Relaxed structures: Ta2NbP3

Films of Ta2NbP3 with (10-10) faces were cut to different thicknesses. Each has the bulk's composition, and bare surfaces. Indices refer to the conventional cell of the ordered crystal (P-62m). On the hexagonal axes of the simpler crystal in which Nb and Ta aren't told apart, (10-10) is of the type {11-20}. The in-plane lattice was held at the bulk's, and all atoms relaxed.

Ta2NbP3 (P-62m), relaxed in r2SCAN (VASP):
{"group": "P-62m", "cell": {"a": 5.755, "c": 3.318}, "sites": [["Nb", "1a", 0, 0, 0], ["P", "3g", 0, 0.6659, 0.5], ["Ta", "2c", "1/3", "2/3", 0]]}

Ta2NbP3 (P-62m), relaxed in PBEsol (GPAW):
{"group": "P-62m", "cell": {"a": 5.693, "c": 3.322}, "sites": [["Nb", "1a", 0, 0, 0], ["P", "3g", 0, 0.6668, 0.5], ["Ta", "2c", "1/3", "2/3", 0]]}

The (10-10) surface of Ta2NbP3 (P-62m), 4.9 Å film, relaxed in r2SCAN (VASP):
6
Lattice="5.7544 0 0 0 3.3186 0 0 0 16.2874" pbc="T T F"
P 1.941 1.659 6.232
Ta 0.186 0 6.818
Nb 2.636 0 8.144
P 4.619 1.659 8.144
Ta 0.186 0 9.469
P 1.941 1.659 10.055

The (10-10) surface of Ta2NbP3 (P-62m), 4.9 Å film, relaxed in PBEsol (GPAW):
6
Lattice="5.6934 0 0 0 3.3216 0 0 0 16.2874" pbc="T T F"
P 1.935 1.661 6.301
Ta 0.153 0 6.816
Nb 2.641 0 8.144
P 4.57 1.661 8.144
Ta 0.153 0 9.471
P 1.935 1.661 9.986

The (10-10) surface of Ta2NbP3 (P-62m), 9.9 Å film, relaxed in r2SCAN (VASP):
12
Lattice="5.7544 0 0 0 3.3186 0 0 0 21.2184" pbc="T T F"
P 1.937 1.659 6.289
Ta 0.211 0 6.808
Nb 2.797 0 8.087
P 4.709 1.659 8.128
Ta 5.724 0 9.786
P 1.885 1.659 9.791
Ta 2.847 0 11.432
P 4.763 1.659 11.427
Nb 5.674 0 13.132
P 1.831 1.659 13.091
Ta 3.088 0 14.41
P 4.814 1.659 14.929

The (10-10) surface of Ta2NbP3 (P-62m), 9.9 Å film, relaxed in PBEsol (GPAW):
12
Lattice="5.6934 0 0 0 3.3216 0 0 0 21.2184" pbc="T T F"
P 1.877 1.661 6.452
Ta 0.108 0 6.729
Nb 2.807 0 8.12
P 4.697 1.661 8.17
Ta 0.001 0 9.798
P 1.897 1.661 9.789
Ta 2.848 0 11.42
P 4.744 1.661 11.429
P 1.85 1.661 13.049
Nb 5.653 0 13.099
Ta 2.954 0 14.49
P 4.724 1.661 14.767

The (10-10) surface of Ta2NbP3 (P-62m), 14.8 Å film, relaxed in r2SCAN (VASP):
18
Lattice="5.7544 0 0 0 3.3186 0 0 0 26.1495" pbc="T T F"
P 1.909 1.659 6.319
Ta 0.161 0 6.742
Nb 2.824 0 8.054
P 4.729 1.659 8.114
Ta 5.748 0 9.749
P 1.913 1.659 9.764
Ta 2.872 0 11.405
P 4.785 1.659 11.411
Nb 5.748 0 13.075
P 1.913 1.659 13.075
Ta 2.872 0 14.744
P 4.785 1.659 14.739
Ta 5.748 0 16.4
P 1.913 1.659 16.386
P 4.729 1.659 18.035
Nb 2.824 0 18.096
Ta 0.161 0 19.408
P 1.909 1.659 19.83

The (10-10) surface of Ta2NbP3 (P-62m), 14.8 Å film, relaxed in PBEsol (GPAW):
18
Lattice="5.6934 0 0 0 3.3216 0 0 0 26.1495" pbc="T T F"
P 1.874 1.661 6.449
Ta 0.105 0 6.729
Nb 2.806 0 8.115
P 4.696 1.661 8.169
Ta 0.002 0 9.788
P 1.9 1.661 9.793
Ta 2.849 0 11.424
P 4.745 1.661 11.434
Nb 0.001 0 13.075
P 1.896 1.661 13.075
Ta 2.849 0 14.726
P 4.745 1.661 14.715
Ta 0.002 0 16.362
P 1.9 1.661 16.356
Nb 2.806 0 18.034
P 4.696 1.661 17.98
Ta 0.105 0 19.42
P 1.874 1.661 19.7

The (10-10) surface of Ta2NbP3 (P-62m), 19.7 Å film, relaxed in r2SCAN (VASP):
24
Lattice="5.7544 0 0 0 3.3186 0 0 0 31.0806" pbc="T T F"
P 1.902 1.659 6.296
Ta 0.152 0 6.709
Nb 2.824 0 8.025
P 4.728 1.659 8.088
Ta 5.75 0 9.721
P 1.914 1.659 9.735
Ta 2.876 0 11.374
P 4.788 1.659 11.383
Nb 5.753 0 13.046
P 1.92 1.659 13.044
Ta 2.878 0 14.706
P 4.795 1.659 14.715
Ta 0.001 0 16.375
P 1.917 1.659 16.366
Nb 2.876 0 18.035
P 4.797 1.659 18.037
Ta 5.753 0 19.706
P 1.911 1.659 19.697
P 4.791 1.659 21.346
Ta 2.873 0 21.36
P 1.851 1.659 22.992
Nb 5.701 0 23.055
Ta 3.029 0 24.371
P 4.78 1.659 24.784

The (10-10) surface of Ta2NbP3 (P-62m), 19.7 Å film, relaxed in PBEsol (GPAW):
24
Lattice="5.6934 0 0 0 3.3216 0 0 0 31.0806" pbc="T T F"
P 1.872 1.661 6.446
Ta 0.103 0 6.729
Nb 2.803 0 8.112
P 4.694 1.661 8.169
Ta 0.001 0 9.787
P 1.899 1.661 9.79
Ta 2.848 0 11.419
P 4.744 1.661 11.433
Nb 0.003 0 13.072
P 1.899 1.661 13.071
Ta 2.851 0 14.714
P 4.751 1.661 14.72
Ta 0.005 0 16.366
P 1.904 1.661 16.361
Nb 2.849 0 18.008
P 4.745 1.661 18.01
P 1.898 1.661 19.647
Ta 0.001 0 19.661
Ta 2.848 0 21.294
P 4.746 1.661 21.29
P 1.847 1.661 22.912
Nb 5.649 0 22.969
Ta 2.95 0 24.351
P 4.718 1.661 24.635
